ScTi2Cr3 (P4/mmm)

ScTi2Cr3 was derived from ScTi2Fe3 (P4/mmm) by replacing Fe by Cr.

Method
We optimised the atoms and lattice with plane-wave PBEsol in VASP, keeping the symmetry. We then ran r2SCAN (GPAW) and MS-B86bl (VASP) on the result. For comparison we relaxed it with the machine-learned potential SevenNet-l3i5.

Computing times, on virtual CPUs of a shared Intel Xeon server
Method | k-points | One run
PBEsol (VASP) | 13×13×4 | not given
r2SCAN (GPAW) | 13×13×4 | 5.1 min on 8 CPUs
MS-B86bl (VASP) | 13×13×4 | not given
SevenNet-l3i5 | n/a | under 1 s on 1 CPU
PBEsol+DMFT (w2dynamics) | 16×16×6 | not given
One run is the wall time to compute the 6-atom cell from scratch, at fixed geometry with those k-points, plus any analysis of its bands, orbitals and charges, which differs between methods. DMFT's k-points and times are for primitive cells, which can have fewer atoms, and one run covers its bands and all the iterations of its loop.

MS-B86bl is a meta-GGA “made simple”, meant for molecules on metals. The density of states is a broadened average over interpolated bands, and can be 20% or more from the value at the Fermi level itself. Bulk ScTi2Cr3 was computed with parallel spins. At its relaxed geometry under PBEsol, one antiparallel start ends about 25 meV per magnetic atom lower, so the moment, gap and stability given are not the ground state's.

Properties
Property | Method and value
Formation energy (eV/atom) | PBEsol gives 0.220, SevenNet-l3i5 gives 0.089
Spin moment per atom (μB) | PBEsol gives 0.85, r2SCAN gives 1.09, MS-B86bl gives 1.08
Volume per atom (Å³) | PBEsol gives 14.71, SevenNet-l3i5 gives 15.05
Bulk modulus (GPa) | SevenNet-l3i5 gives 144
Density of states at E_F (states/eV per atom) | PBEsol gives 1.43, r2SCAN gives 0.89, MS-B86bl gives 0.93

It has no band gap in PBEsol, and the states at the Fermi level are mainly Cr d. Dynamical mean-field theory (PBEsol+DMFT in w2dynamics; U = 4.5 eV and J = 0.7 eV on Cr d; U = 3.7 eV and J = 0.57 eV on Ti d) describes the paramagnet at 600 K. Such results depend on U and J. The paramagnet is a bad metal, in which d electrons of Cr scatter too strongly to form quasiparticles, so it has no mass enhancement. It has unscreened d moments of up to 2.3 μB.

Stability
At 0 K, SevenNet-l3i5 finds no imaginary vibration in a supercell of 24 atoms. In PBEsol it is unstable against its elements.

Structure
data_ScTi2Cr3
_symmetry_space_group_name_H-M 'P4/mmm'
_symmetry_Int_Tables_number 123
_cell_length_a 3.061
_cell_length_b 3.061
_cell_length_c 9.414
_cell_angle_alpha 90
_cell_angle_beta 90
_cell_angle_gamma 90
loop_
_atom_site_label
_atom_site_fract_x
_atom_site_fract_y
_atom_site_fract_z
Sc1 0 0 0
Ti1 0 0 0.3444
Cr1 0.5 0.5 0.5
Cr2 0.5 0.5 0.1912